Relaxed structures: FePS3

Biaxial strain was applied to FePS3 in the (001) plane. Positive strain is tensile. Indices refer to the conventional cell of the ordered crystal (C2/m). The atoms and the rest of the lattice relaxed, so that the only stress is the imposed one.

FePS3 (C2/m), spin-polarized, not the ground state, relaxed in optB88-vdW (SIESTA):
{"group": "C2/m", "cell": {"a": 5.933, "b": 10.436, "c": 6.645, "beta": 107.11}, "sites": [["Fe", "4g", 0, 0.3195, 0], ["P", "4i", 0.0514, 0, 0.1752], ["S", "4i", 0.2305, 0.5, 0.2397], ["S", "8j", 0.2481, 0.17, 0.2515]]}

FePS3 (C2/m), -2.4% biaxial strain in the (001) plane, spin-polarized, not the ground state, relaxed in rev-vdW-DF2 (VASP):
{"group": "C2/m", "cell": {"a": 5.712, "b": 10.055, "c": 6.58, "beta": 106.59}, "sites": [["Fe", "4g", 0, 0.3176, 0], ["P", "4i", 0.0511, 0, 0.1749], ["S", "4i", 0.2274, 0.5, 0.2415], ["S", "8j", 0.2482, 0.329, 0.7461]]}

FePS3 (C2/m), -2.4% biaxial strain in the (001) plane, spin-polarized, not the ground state, relaxed in LDA (GPAW):
{"group": "C2/m", "cell": {"a": 5.572, "b": 9.629, "c": 6.098, "beta": 108.56}, "sites": [["Fe", "4g", 0, 0.3335, 0], ["P", "4i", 0.0668, 0, 0.1861], ["S", "4i", 0.213, 0.5, 0.2375], ["S", "8j", 0.2317, 0.3132, 0.7649]]}

FePS3 (C2/m), -2.4% biaxial strain in the (001) plane, spin-polarized, not the ground state, relaxed in optB88-vdW (SIESTA):
{"group": "C2/m", "cell": {"a": 5.792, "b": 10.179, "c": 6.709, "beta": 106.4}, "sites": [["Fe", "4g", 0, 0.3197, 0], ["P", "4i", 0.0505, 0, 0.1737], ["S", "4i", 0.227, 0.5, 0.2429], ["S", "8j", 0.2492, 0.3282, 0.7467]]}

FePS3 (C2/m), -1.2% biaxial strain in the (001) plane, spin-polarized, not the ground state, relaxed in rev-vdW-DF2 (VASP):
{"group": "C2/m", "cell": {"a": 5.782, "b": 10.178, "c": 6.559, "beta": 106.93}, "sites": [["Fe", "4g", 0, 0.3181, 0], ["P", "4i", 0.0516, 0, 0.1756], ["S", "4i", 0.2293, 0.5, 0.2398], ["S", "8j", 0.2499, 0.3299, 0.7475]]}

FePS3 (C2/m), -1.2% biaxial strain in the (001) plane, spin-polarized, not the ground state, relaxed in LDA (GPAW):
{"group": "C2", "cell": {"a": 5.64, "b": 9.748, "c": 6.007, "beta": 109.11}, "sites": [["Fe", "2a", 0, 0.3334, 0], ["Fe", "2a", 0, 0.6665, 0], ["P", "4c", 0.0686, 0, 0.1897], ["S", "4c", 0.2139, 0.5, 0.2373], ["S", "4c", 0.2318, 0.6865, 0.7644], ["S", "4c", 0.2319, 0.3135, 0.7645]]}

FePS3 (C2/m), -1.2% biaxial strain in the (001) plane, spin-polarized, not the ground state, relaxed in optB88-vdW (SIESTA):
{"group": "C2/m", "cell": {"a": 5.863, "b": 10.305, "c": 6.679, "beta": 106.85}, "sites": [["Fe", "4g", 0, 0.3198, 0], ["P", "4i", 0.0511, 0, 0.1745], ["S", "4i", 0.2288, 0.5, 0.2411], ["S", "8j", 0.2496, 0.1709, 0.2526]]}

FePS3 (C2/m), +1.2% biaxial strain in the (001) plane, spin-polarized, not the ground state, relaxed in rev-vdW-DF2 (VASP):
{"group": "C2/m", "cell": {"a": 5.923, "b": 10.426, "c": 6.505, "beta": 107.64}, "sites": [["Fe", "4g", 0, 0.3185, 0], ["P", "4i", 0.0521, 0, 0.1768], ["S", "4i", 0.2334, 0.5, 0.2371], ["S", "8j", 0.2467, 0.1683, 0.2509]]}

FePS3 (C2/m), +1.2% biaxial strain in the (001) plane, spin-polarized, not the ground state, relaxed in LDA (GPAW) (doubtful: it relaxed to a cell whose proportions differ from the given one's by over 8%):
{"group": "C2", "cell": {"a": 5.778, "b": 9.984, "c": 5.827, "beta": 110.23}, "sites": [["Fe", "2a", 0, 0.333, 0], ["Fe", "2a", 0, 0.6668, 0], ["P", "4c", 0.0722, 0.0001, 0.1989], ["S", "4c", 0.2143, 0.5, 0.2373], ["S", "4c", 0.2318, 0.6863, 0.7639], ["S", "4c", 0.232, 0.3138, 0.7642]]}

FePS3 (C2/m), +1.2% biaxial strain in the (001) plane, spin-polarized, not the ground state, relaxed in optB88-vdW (SIESTA):
{"group": "C2/m", "cell": {"a": 6.005, "b": 10.555, "c": 6.617, "beta": 107.51}, "sites": [["Fe", "4g", 0, 0.3194, 0], ["P", "4i", 0.0518, 0, 0.1761], ["S", "4i", 0.2324, 0.5, 0.2382], ["S", "8j", 0.2465, 0.1693, 0.2509]]}

FePS3 (C2/m), +2.4% biaxial strain in the (001) plane, spin-polarized, not the ground state, relaxed in rev-vdW-DF2 (VASP):
{"group": "C2/m", "cell": {"a": 5.993, "b": 10.549, "c": 6.479, "beta": 107.96}, "sites": [["Fe", "4g", 0, 0.3183, 0], ["P", "4i", 0.0524, 0, 0.1777], ["S", "4i", 0.2352, 0.5, 0.2357], ["S", "8j", 0.2449, 0.1674, 0.2502]]}

FePS3 (C2/m), +2.4% biaxial strain in the (001) plane, spin-polarized, not the ground state, relaxed in optB88-vdW (SIESTA):
{"group": "C2/m", "cell": {"a": 6.076, "b": 10.68, "c": 6.586, "beta": 107.85}, "sites": [["Fe", "4g", 0, 0.3189, 0], ["P", "4i", 0.0521, 0, 0.177], ["S", "4i", 0.2341, 0.5, 0.2367], ["S", "8j", 0.245, 0.1684, 0.2506]]}

FePS3 (C2/m), +2.4% biaxial strain in the (001) plane, other dimensions held, spin-polarized, not the ground state, relaxed in rev-vdW-DF2 (VASP):
{"group": "C2/m", "cell": {"a": 5.993, "b": 10.549, "c": 6.543, "beta": 107.69}, "sites": [["Fe", "4g", 0, 0.3183, 0], ["P", "4i", 0.0515, 0, 0.1758], ["S", "4i", 0.2346, 0.5, 0.2341], ["S", "8j", 0.2439, 0.1672, 0.2481]]}

FePS3 (C2/m), +2.4% biaxial strain in the (001) plane, other dimensions held, spin-polarized, not the ground state, relaxed in optB88-vdW (SIESTA):
{"group": "C2/m", "cell": {"a": 6.076, "b": 10.68, "c": 6.664, "beta": 107.54}, "sites": [["Fe", "4g", 0, 0.319, 0], ["P", "4i", 0.0511, 0, 0.1748], ["S", "4i", 0.2335, 0.5, 0.2349], ["S", "8j", 0.244, 0.1683, 0.2481]]}
